Relaxed structures: CdSnP2

In CdSnP2, one Sn atom in 8 was replaced by As, Pd or W. All runs used one cell of 32 atoms, in which the atoms and the lattice relaxed.

CdSnP2 (I-42d), relaxed in vdW-DF3-opt1 (Quantum ESPRESSO):
{"group": "I-42d", "cell": {"a": 5.912, "c": 11.575}, "sites": [["Cd", "4a", 0, 0, 0], ["P", "8d", 0.2457, 0.75, 0.625], ["Sn", "4b", 0, 0, 0.5]]}

As substituting for Sn in CdSnP2 (I-42d), 1 in 8, relaxed in r2SCAN (our DFT code):
{"group": "I-4", "cell": {"a": 8.388, "c": 23.057}, "sites": [["As", "2d", 0, 0.5, 0.75], ["Cd", "4e", 0, 0, 0.2496], ["Cd", "4f", 0, 0.5, 0.0019], ["Cd", "8g", 0.247, 0.7477, 0.8739], ["P", "8g", 0.0026, 0.2441, 0.4362], ["P", "8g", 0.0041, 0.7399, 0.6907], ["P", "8g", 0.0042, 0.7459, 0.1874], ["P", "8g", 0.0043, 0.2478, 0.9379], ["Sn", "2a", 0, 0, 0], ["Sn", "2b", 0, 0, 0.5], ["Sn", "2c", 0, 0.5, 0.25], ["Sn", "8g", 0.2478, 0.749, 0.6258]]}

As substituting for Sn in CdSnP2 (I-42d), 1 in 8, relaxed in PBEsol (our DFT code):
{"group": "I-4", "cell": {"a": 8.326, "c": 22.972}, "sites": [["As", "2d", 0, 0.5, 0.75], ["Cd", "4e", 0, 0, 0.2495], ["Cd", "4f", 0, 0.5, 0.0022], ["Cd", "8g", 0.2466, 0.7473, 0.8738], ["P", "8g", 0.0005, 0.2457, 0.436], ["P", "8g", 0.0023, 0.7477, 0.1873], ["P", "8g", 0.0023, 0.7413, 0.6909], ["P", "8g", 0.0025, 0.2499, 0.938], ["Sn", "2a", 0, 0, 0], ["Sn", "2b", 0, 0, 0.5], ["Sn", "2c", 0, 0.5, 0.25], ["Sn", "8g", 0.2476, 0.7489, 0.6258]]}

As substituting for Sn in CdSnP2 (I-42d), 1 in 8, relaxed in r2SCAN+rVV10 (our DFT code):
{"group": "I-4", "cell": {"a": 8.357, "c": 22.95}, "sites": [["As", "2d", 0, 0.5, 0.75], ["Cd", "4e", 0, 0, 0.2495], ["Cd", "4f", 0, 0.5, 0.0021], ["Cd", "8g", 0.2467, 0.7474, 0.8738], ["P", "8g", 0.0021, 0.2443, 0.4361], ["P", "8g", 0.0038, 0.7401, 0.6909], ["P", "8g", 0.0039, 0.7462, 0.1873], ["P", "8g", 0.0041, 0.2482, 0.9379], ["Sn", "2a", 0, 0, 0], ["Sn", "2b", 0, 0, 0.5], ["Sn", "2c", 0, 0.5, 0.25], ["Sn", "8g", 0.2476, 0.749, 0.6258]]}

Pd substituting for Sn in CdSnP2 (I-42d), 1 in 8, relaxed in r2SCAN (our DFT code):
{"group": "I-4", "cell": {"a": 8.391, "c": 22.743}, "sites": [["Cd", "4e", 0, 0, 0.2518], ["Cd", "4f", 0, 0.5, 0.0022], ["Cd", "8g", 0.2446, 0.2531, 0.6269], ["P", "8g", 0.0019, 0.7333, 0.6946], ["P", "8g", 0.0029, 0.2436, 0.4354], ["P", "8g", 0.0032, 0.7474, 0.1876], ["P", "8g", 0.0052, 0.2486, 0.9373], ["Pd", "2d", 0, 0.5, 0.75], ["Sn", "2a", 0, 0, 0], ["Sn", "2b", 0, 0, 0.5], ["Sn", "2c", 0, 0.5, 0.25], ["Sn", "8g", 0.2434, 0.7489, 0.6282]]}

Pd substituting for Sn in CdSnP2 (I-42d), 1 in 8, relaxed in PBEsol (our DFT code):
{"group": "I-4", "cell": {"a": 8.317, "c": 22.704}, "sites": [["Cd", "4e", 0, 0, 0.2528], ["Cd", "4f", 0, 0.5, 0.0021], ["Cd", "8g", 0.2454, 0.2524, 0.6268], ["P", "8g", 0.0011, 0.2679, 0.6944], ["P", "8g", 0.0016, 0.2458, 0.4354], ["P", "8g", 0.0019, 0.7501, 0.1879], ["P", "8g", 0.0029, 0.2506, 0.9374], ["Pd", "2d", 0, 0.5, 0.75], ["Sn", "2a", 0, 0, 0], ["Sn", "2b", 0, 0, 0.5], ["Sn", "2c", 0, 0.5, 0.25], ["Sn", "8g", 0.2426, 0.7484, 0.6282]]}

Pd substituting for Sn in CdSnP2 (I-42d), 1 in 8, relaxed in vdW-DF3-opt1 (Quantum ESPRESSO):
{"group": "I-4", "cell": {"a": 8.347, "c": 22.781}, "sites": [["Cd", "4e", 0, 0, 0.2526], ["Cd", "4f", 0, 0.5, 0.0019], ["Cd", "8g", 0.2459, 0.2519, 0.6268], ["P", "8g", 0.0012, 0.2673, 0.6942], ["P", "8g", 0.0018, 0.2458, 0.4356], ["P", "8g", 0.0024, 0.7499, 0.1878], ["P", "8g", 0.0028, 0.2503, 0.9373], ["Pd", "2d", 0, 0.5, 0.75], ["Sn", "2a", 0, 0, 0], ["Sn", "2b", 0, 0, 0.5], ["Sn", "2c", 0, 0.5, 0.25], ["Sn", "8g", 0.2425, 0.7485, 0.6281]]}

Pd substituting for Sn in CdSnP2 (I-42d), 1 in 8, relaxed in r2SCAN+rVV10 (our DFT code):
{"group": "I-4", "cell": {"a": 8.361, "c": 22.632}, "sites": [["Cd", "4e", 0, 0, 0.2519], ["Cd", "4f", 0, 0.5, 0.0023], ["Cd", "8g", 0.2444, 0.2532, 0.6269], ["P", "8g", 0.0013, 0.7335, 0.6947], ["P", "8g", 0.0027, 0.2439, 0.4353], ["P", "8g", 0.0029, 0.7478, 0.1876], ["P", "8g", 0.0051, 0.2491, 0.9374], ["Pd", "2d", 0, 0.5, 0.75], ["Sn", "2a", 0, 0, 0], ["Sn", "2b", 0, 0, 0.5], ["Sn", "2c", 0, 0.5, 0.25], ["Sn", "8g", 0.2432, 0.7489, 0.6283]]}

Pd substituting for Sn in CdSnP2 (I-42d), 1 in 8, relaxed in HSE06 (our DFT code):
{"group": "I-4", "cell": {"a": 8.386, "c": 22.752}, "sites": [["Cd", "4e", 0, 0, 0.2505], ["Cd", "4f", 0, 0.5, 0.0024], ["Cd", "8g", 0.2442, 0.2533, 0.6268], ["P", "8g", 0.003, 0.7338, 0.6948], ["P", "8g", 0.0036, 0.746, 0.1874], ["P", "8g", 0.0038, 0.2426, 0.4353], ["P", "8g", 0.006, 0.2482, 0.9374], ["Pd", "2d", 0, 0.5, 0.75], ["Sn", "2a", 0, 0, 0], ["Sn", "2b", 0, 0, 0.5], ["Sn", "2c", 0, 0.5, 0.25], ["Sn", "8g", 0.2438, 0.7488, 0.6281]]}

W substituting for Sn in CdSnP2 (I-42d), 1 in 8, spin-polarized, relaxed in r2SCAN (our DFT code):
{"group": "I-4", "cell": {"a": 8.368, "c": 23.057}, "sites": [["Cd", "4e", 0, 0, 0.2511], ["Cd", "4f", 0, 0.5, 0.0014], ["Cd", "8g", 0.246, 0.2523, 0.6268], ["P", "8g", 0.0018, 0.2446, 0.4361], ["P", "8g", 0.0032, 0.2475, 0.9378], ["P", "8g", 0.0034, 0.7469, 0.1878], ["P", "8g", 0.007, 0.7317, 0.692], ["Sn", "2a", 0, 0, 0], ["Sn", "2b", 0, 0, 0.5], ["Sn", "2c", 0, 0.5, 0.25], ["Sn", "8g", 0.2488, 0.7489, 0.6255], ["W", "2d", 0, 0.5, 0.75]]}

W substituting for Sn in CdSnP2 (I-42d), 1 in 8, spin-polarized, relaxed in PBEsol (our DFT code) (doubtful):
{"group": "I-4", "cell": {"a": 8.299, "c": 23.006}, "sites": [["Cd", "4e", 0, 0, 0.2506], ["Cd", "4f", 0, 0.5, 0.0011], ["Cd", "8g", 0.2458, 0.2527, 0.6266], ["P", "8g", 0.0009, 0.7484, 0.1878], ["P", "8g", 0.001, 0.7532, 0.4363], ["P", "8g", 0.002, 0.2493, 0.9376], ["P", "8g", 0.0045, 0.73, 0.6927], ["Sn", "2a", 0, 0, 0], ["Sn", "2b", 0, 0, 0.5], ["Sn", "2c", 0, 0.5, 0.25], ["Sn", "8g", 0.2486, 0.7499, 0.6257], ["W", "2d", 0, 0.5, 0.75]]}

W substituting for Sn in CdSnP2 (I-42d), 1 in 8, spin-polarized, relaxed in r2SCAN+rVV10 (our DFT code):
{"group": "I-4", "cell": {"a": 8.336, "c": 22.959}, "sites": [["Cd", "4e", 0, 0, 0.2512], ["Cd", "4f", 0, 0.5, 0.0015], ["Cd", "8g", 0.2458, 0.2524, 0.6269], ["P", "8g", 0.0012, 0.2449, 0.4361], ["P", "8g", 0.0029, 0.2478, 0.9378], ["P", "8g", 0.0031, 0.7474, 0.1878], ["P", "8g", 0.0071, 0.7322, 0.6919], ["Sn", "2a", 0, 0, 0], ["Sn", "2b", 0, 0, 0.5], ["Sn", "2c", 0, 0.5, 0.25], ["Sn", "8g", 0.249, 0.7491, 0.6254], ["W", "2d", 0, 0.5, 0.75]]}

W substituting for Sn in CdSnP2 (I-42d), 1 in 8, spin-polarized, relaxed in HSE06 (our DFT code):
{"group": "I-4", "cell": {"a": 8.365, "c": 23.057}, "sites": [["Cd", "4e", 0, 0, 0.2508], ["Cd", "4f", 0, 0.5, 0.0014], ["Cd", "8g", 0.2462, 0.2521, 0.6267], ["P", "8g", 0.0028, 0.244, 0.4362], ["P", "8g", 0.0037, 0.2468, 0.9378], ["P", "8g", 0.004, 0.7462, 0.1877], ["P", "8g", 0.0082, 0.7321, 0.6916], ["Sn", "2a", 0, 0, 0], ["Sn", "2b", 0, 0, 0.5], ["Sn", "2c", 0, 0.5, 0.25], ["Sn", "8g", 0.2487, 0.2509, 0.8746], ["W", "2d", 0, 0.5, 0.75]]}
